Relaxed structures: HfTiZr2O8

A uniaxial stress strained HfTiZr2O8 along [001]. Positive strain is tensile. The atoms and the rest of the lattice relaxed, so that the only stress is the imposed one.

HfTiZr2O8 (P-42m), -1% uniaxial strain along [001], relaxed in PBEsol (ABINIT):
{"group": "P-42m", "cell": {"a": 5.059, "c": 4.976}, "sites": [["Hf", "1c", 0, 0, 0.5], ["O", "4n", 0.2057, 0.2057, 0.7875], ["O", "4n", 0.2893, 0.2893, 0.2832], ["Ti", "1b", 0.5, 0.5, 0.5], ["Zr", "2e", 0, 0.5, 0]]}

HfTiZr2O8 (P-42m), -2% uniaxial strain along [001], relaxed in PBEsol (ABINIT):
{"group": "P-42m", "cell": {"a": 5.074, "c": 4.926}, "sites": [["Hf", "1c", 0, 0, 0.5], ["O", "4n", 0.2054, 0.2054, 0.7858], ["O", "4n", 0.2905, 0.2905, 0.2804], ["Ti", "1b", 0.5, 0.5, 0.5], ["Zr", "2e", 0, 0.5, 0]]}

HfTiZr2O8 (P-42m), -3% uniaxial strain along [001], relaxed in PBEsol (ABINIT):
{"group": "P-42m", "cell": {"a": 5.089, "c": 4.876}, "sites": [["Hf", "1c", 0, 0, 0.5], ["O", "4n", 0.2052, 0.2052, 0.7844], ["O", "4n", 0.2915, 0.2915, 0.2779], ["Ti", "1b", 0.5, 0.5, 0.5], ["Zr", "2e", 0, 0.5, 0]]}

HfTiZr2O8 (P-42m), -3% uniaxial strain along [001], other dimensions held, relaxed in PBEsol (ABINIT):
{"group": "P-42m", "cell": {"a": 5.045, "c": 4.876}, "sites": [["Hf", "1c", 0, 0, 0.5], ["O", "4n", 0.207, 0.207, 0.7844], ["O", "4n", 0.2895, 0.2895, 0.2797], ["Ti", "1b", 0.5, 0.5, 0.5], ["Zr", "2e", 0, 0.5, 0]]}
